Relaxed structures: Cs2CeCl6

Films of Cs2CeCl6 with (111) faces were cut to different thicknesses. Each has the bulk's composition, and bare surfaces. Indices refer to the conventional cell of the ordered crystal (Fm-3m). The in-plane lattice was held at the bulk's, and all atoms relaxed.

Cs2CeCl6 (Fm-3m), relaxed in HSE06 (our DFT code):
{"group": "Fm-3m", "cell": {"a": 10.886}, "sites": [["Ce", "4a", 0, 0, 0], ["Cl", "24e", 0, 0, 0.2392], ["Cs", "8c", 0.25, 0.25, 0.25]]}

Cs2CeCl6 (Fm-3m), relaxed in r2SCAN+D4 (our DFT code):
{"group": "Fm-3m", "cell": {"a": 10.616}, "sites": [["Ce", "4a", 0, 0, 0], ["Cl", "24e", 0, 0, 0.2468], ["Cs", "8c", 0.25, 0.25, 0.25]]}

Cs2CeCl6 (Fm-3m), relaxed in optB88-vdW (CP2K):
{"group": "Fm-3m", "cell": {"a": 10.534}, "sites": [["Ce", "4a", 0, 0, 0], ["Cl", "24e", 0, 0, 0.2498], ["Cs", "8c", 0.25, 0.25, 0.25]]}

The (111) surface of Cs2CeCl6 (Fm-3m), 6.1 Å film, relaxed in HSE06 (our DFT code):
9
Lattice="7.7006 0 0 -3.8503 6.6689 0 0 0 16.0482" pbc="T T F"
Cl -1.867 3.368 6.554
Cl 1.867 3.368 6.554
Cl 0 6.602 6.554
Cs 0 0 6.69
Ce 0 4.446 8.024
Cs 3.85 2.223 9.358
Cl 0 2.29 9.494
Cl -1.867 5.524 9.494
Cl 1.867 5.524 9.494

The (111) surface of Cs2CeCl6 (Fm-3m), 6.1 Å film, relaxed in PBEsol (our DFT code):
9
Lattice="7.4677 0 0 -3.7338 6.4672 0 0 0 16.0482" pbc="T T F"
Cl -1.865 3.235 6.555
Cl 1.865 3.235 6.555
Cl 0 6.465 6.555
Cs 0 0 6.697
Ce 0 4.311 8.024
Cs 3.734 2.156 9.352
Cl 0 2.158 9.493
Cl -1.865 5.388 9.493
Cl 1.865 5.388 9.493

The (111) surface of Cs2CeCl6 (Fm-3m), 6.1 Å film, relaxed in r2SCAN (our DFT code):
9
Lattice="7.5688 0 0 -3.7844 6.5548 0 0 0 16.0482" pbc="T T F"
Cl -1.879 3.285 6.542
Cl 1.879 3.285 6.542
Cl 0 6.539 6.542
Cs 0 0 6.647
Ce 0 4.37 8.024
Cs 3.784 2.185 9.402
Cl 0 2.2 9.506
Cl -1.879 5.455 9.506
Cl 1.879 5.455 9.506

The (111) surface of Cs2CeCl6 (Fm-3m), 6.1 Å film, relaxed in r2SCAN+D4 (our DFT code):
9
Lattice="7.5072 0 0 -3.7536 6.5014 0 0 0 16.0482" pbc="T T F"
Cl -1.876 3.251 6.541
Cl 1.876 3.251 6.541
Cl 0 6.5 6.541
Cs 0 0 6.621
Ce 0 4.334 8.024
Cs 3.754 2.167 9.427
Cl 0 2.168 9.507
Cl -1.876 5.417 9.507
Cl 1.876 5.417 9.507

The (111) surface of Cs2CeCl6 (Fm-3m), 6.1 Å film, relaxed in optB88-vdW (CP2K):
9
Lattice="7.4487 0 0 -3.7243 6.4507 0 0 0 16.0482" pbc="T T F"
Cl 3.724 0.025 6.534
Cl 1.884 3.213 6.534
Cl 5.564 3.213 6.534
Cs 0 0 6.605
Ce 0 4.3 8.024
Cs 3.724 2.15 9.443
Cl 0 2.125 9.514
Cl -1.884 5.388 9.514
Cl 1.884 5.388 9.514

The (111) surface of Cs2CeCl6 (Fm-3m), 12.2 Å film, relaxed in HSE06 (our DFT code):
18
Lattice="7.7006 0 0 -3.8503 6.6689 0 0 0 22.1446" pbc="T T F"
Cl -1.884 3.358 6.46
Cl 1.884 3.358 6.46
Cl 0 6.622 6.46
Cs 0 0 6.649
Ce 0 4.446 7.874
Cl 0 2.336 9.428
Cl -1.827 5.501 9.428
Cl 1.827 5.501 9.428
Cs 3.85 2.223 9.533
Cs 0 4.446 12.612
Cl 2.023 1.168 12.717
Cl 5.678 1.168 12.717
Cl 3.85 4.333 12.717
Ce 3.85 2.223 14.27
Cs 0 0 15.495
Cl 3.85 0.047 15.684
Cl 1.966 3.311 15.684
Cl 5.734 3.311 15.684

The (111) surface of Cs2CeCl6 (Fm-3m), 12.2 Å film, relaxed in PBEsol (our DFT code):
18
Lattice="7.4677 0 0 -3.7338 6.4672 0 0 0 22.1446" pbc="T T F"
Cl 3.734 0.02 6.557
Cl 1.884 3.224 6.557
Cl 5.584 3.224 6.557
Cs 0 0 6.749
Ce 0 4.311 7.97
Cl 0 2.205 9.521
Cl -1.824 5.365 9.521
Cl 1.824 5.365 9.521
Cs 3.734 2.156 9.576
Cl 1.91 1.103 12.623
Cl 5.558 1.103 12.623
Cs 0 4.311 12.569
Cl 3.734 4.262 12.623
Ce 3.734 2.156 14.175
Cs 0 0 15.396
Cl -1.85 3.244 15.588
Cl 1.85 3.244 15.588
Cl 0 6.447 15.588

The (111) surface of Cs2CeCl6 (Fm-3m), 12.2 Å film, relaxed in r2SCAN (our DFT code):
18
Lattice="7.5688 0 0 -3.7844 6.5548 0 0 0 22.1446" pbc="T T F"
Cl 3.784 0.003 6.499
Cl 1.895 3.276 6.499
Cl 5.674 3.276 6.499
Cs 0 0 6.654
Ce 0 4.37 7.93
Cl 0 2.244 9.49
Cl -1.841 5.433 9.49
Cl 1.841 5.433 9.49
Cs 3.784 2.185 9.557
Cs 0 4.37 12.588
Cl 1.943 1.122 12.655
Cl 5.625 1.122 12.655
Cl 3.784 4.311 12.655
Ce 3.784 2.185 14.214
Cs 0 0 15.49
Cl -1.889 3.279 15.646
Cl 1.889 3.279 15.646
Cl 0 6.551 15.646

The (111) surface of Cs2CeCl6 (Fm-3m), 12.2 Å film, relaxed in r2SCAN+D4 (our DFT code):
18
Lattice="7.5072 0 0 -3.7536 6.5014 0 0 0 22.1446" pbc="T T F"
Cl 3.754 0.016 6.515
Cl 1.891 3.243 6.515
Cl 5.617 3.243 6.515
Cs 0 0 6.649
Ce 0 4.334 7.952
Cl 0 2.21 9.508
Cl -1.84 5.396 9.508
Cl 1.84 5.396 9.508
Cs 3.754 2.167 9.572
Cl 1.914 1.105 12.637
Cl 5.593 1.105 12.637
Cs 0 4.334 12.573
Cl 3.754 4.291 12.637
Ce 3.754 2.167 14.193
Cs 0 0 15.496
Cl -1.863 3.259 15.63
Cl 1.863 3.259 15.63
Cl 0 6.486 15.63

The (111) surface of Cs2CeCl6 (Fm-3m), 12.2 Å film, relaxed in optB88-vdW (CP2K):
18
Lattice="7.4487 0 0 -3.7243 6.4507 0 0 0 22.1446" pbc="T T F"
Cl 3.724 0.042 6.528
Cl 1.899 3.204 6.528
Cl 5.55 3.204 6.528
Cs 0 0 6.661
Ce 0 4.3 7.972
Cl 0 2.169 9.538
Cl -1.846 5.366 9.538
Cl 1.846 5.366 9.538
Cs 3.724 2.15 9.594
Cl 1.878 1.084 12.606
Cl 5.571 1.084 12.606
Cs 0 4.3 12.55
Cl 3.724 4.282 12.606
Ce 3.724 2.15 14.172
Cs 0 0 15.484
Cl -1.825 3.247 15.616
Cl 1.825 3.247 15.616
Cl 0 6.408 15.616

The (111) surface of Cs2CeCl6 (Fm-3m), 18.3 Å film, relaxed in HSE06 (our DFT code):
27
Lattice="7.7006 0 0 -3.8503 6.6689 0 0 0 28.241" pbc="T T F"
Cl -1.883 3.359 6.383
Cl 1.883 3.359 6.383
Cl 0 6.62 6.383
Cs 0 0 6.576
Ce 0 4.446 7.8
Cs 3.85 2.223 9.435
Cl 0 2.336 9.351
Cl -1.827 5.501 9.351
Cl 1.827 5.501 9.351
Cs 0 4.446 12.542
Cl 2.009 1.16 12.617
Cl 5.692 1.16 12.617
Cl 3.85 4.35 12.617
Ce 3.85 2.223 14.121
Cl 3.85 0.096 15.624
Cl 2.009 3.286 15.624
Cl 5.692 3.286 15.624
Cs 0 0 15.699
Cs 3.85 2.223 18.806
Cl 0 2.11 18.89
Cl -2.023 5.614 18.89
Cl 2.023 5.614 18.89
Ce 0 0 20.441
Cs 0 4.446 21.665
Cl 1.883 1.087 21.858
Cl 5.818 1.087 21.858
Cl 3.85 4.495 21.858

The (111) surface of Cs2CeCl6 (Fm-3m), 18.3 Å film, relaxed in PBEsol (our DFT code):
27
Lattice="7.4677 0 0 -3.7338 6.4672 0 0 0 28.241" pbc="T T F"
Cl 3.734 0.02 6.556
Cl 1.884 3.224 6.556
Cl 5.584 3.224 6.556
Cs 0 0 6.749
Ce 0 4.311 7.969
Cl 0 2.206 9.521
Cl -1.823 5.364 9.521
Cl 1.823 5.364 9.521
Cs 3.734 2.156 9.565
Cl 1.893 1.093 12.619
Cl 5.575 1.093 12.619
Cs 0 4.311 12.583
Cl 3.734 4.281 12.619
Ce 3.734 2.156 14.121
Cl 3.734 0.03 15.622
Cl 1.893 3.219 15.622
Cl 5.575 3.219 15.622
Cs 0 0 15.658
Cl 0 2.105 18.72
Cs 3.734 2.156 18.677
Cl -1.911 5.415 18.72
Cl 1.911 5.415 18.72
Ce 0 0 20.272
Cs 0 4.311 21.492
Cl 1.884 1.088 21.685
Cl 5.584 1.088 21.685
Cl 3.734 4.292 21.685

The (111) surface of Cs2CeCl6 (Fm-3m), 18.3 Å film, relaxed in r2SCAN (our DFT code):
27
Lattice="7.5688 0 0 -3.7844 6.5548 0 0 0 28.241" pbc="T T F"
Cl 3.784 0.003 6.456
Cl 1.895 3.276 6.456
Cl 5.674 3.276 6.456
Cs 0 0 6.614
Ce 0 4.37 7.89
Cl 0 2.245 9.448
Cl -1.84 5.432 9.448
Cl 1.84 5.432 9.448
Cs 3.784 2.185 9.504
Cl 1.929 1.114 12.607
Cl 5.64 1.114 12.607
Cl 3.784 4.327 12.607
Cs 0 4.37 12.565
Ce 3.784 2.185 14.121
Cl 3.784 0.042 15.634
Cl 1.929 3.256 15.634
Cl 5.64 3.256 15.634
Cs 0 0 15.676
Cs 3.784 2.185 18.738
Cl 0 2.125 18.793
Cl -1.944 5.492 18.793
Cl 1.944 5.492 18.793
Ce 0 0 20.352
Cs 0 4.37 21.627
Cl 1.895 1.094 21.785
Cl 5.674 1.094 21.785
Cl 3.784 4.367 21.785

The (111) surface of Cs2CeCl6 (Fm-3m), 18.3 Å film, relaxed in r2SCAN+D4 (our DFT code):
27
Lattice="7.5072 0 0 -3.7536 6.5014 0 0 0 28.241" pbc="T T F"
Cl 3.754 0.016 6.495
Cl 1.89 3.243 6.495
Cl 5.617 3.243 6.495
Cs 0 0 6.629
Ce 0 4.334 7.932
Cl 0 2.211 9.488
Cs 3.754 2.167 9.54
Cl -1.839 5.396 9.488
Cl 1.839 5.396 9.488
Cl 1.9 1.097 12.609
Cl 5.607 1.097 12.609
Cs 0 4.334 12.573
Cl 3.754 4.308 12.609
Ce 3.754 2.167 14.121
Cl 3.754 0.027 15.632
Cl 1.9 3.237 15.632
Cl 5.607 3.237 15.632
Cs 0 0 15.668
Cs 3.754 2.167 18.701
Cl 0 2.123 18.753
Cl -1.915 5.44 18.753
Cl 1.915 5.44 18.753
Ce 0 0 20.309
Cs 0 4.334 21.612
Cl 1.89 1.091 21.746
Cl 5.617 1.091 21.746
Cl 3.754 4.318 21.746

The (111) surface of Cs2CeCl6 (Fm-3m), 18.3 Å film, relaxed in optB88-vdW (CP2K):
27
Lattice="7.4487 0 0 -3.7243 6.4507 0 0 0 28.241" pbc="T T F"
Cl 3.724 0.044 6.526
Cl 1.9 3.203 6.526
Cl 5.549 3.203 6.526
Cs 0 0 6.66
Ce 0 4.3 7.968
Cl 0 2.17 9.534
Cl -1.845 5.366 9.534
Cl 1.845 5.366 9.534
Cs 3.724 2.15 9.579
Cl 1.863 1.075 12.601
Cl 5.586 1.075 12.601
Cs 0 4.3 12.578
Cl 3.724 4.3 12.601
Ce 3.724 2.15 14.121
Cl 3.724 0 15.64
Cl -1.863 3.225 15.64
Cl 1.863 3.225 15.64
Cs 0 0 15.663
Cl 0 2.13 18.707
Cs 3.724 2.15 18.662
Cl -1.879 5.385 18.707
Cl 1.879 5.385 18.707
Ce 0 0 20.273
Cs 0 4.3 21.581
Cl 1.9 1.097 21.715
Cl 5.549 1.097 21.715
Cl 3.724 4.257 21.715
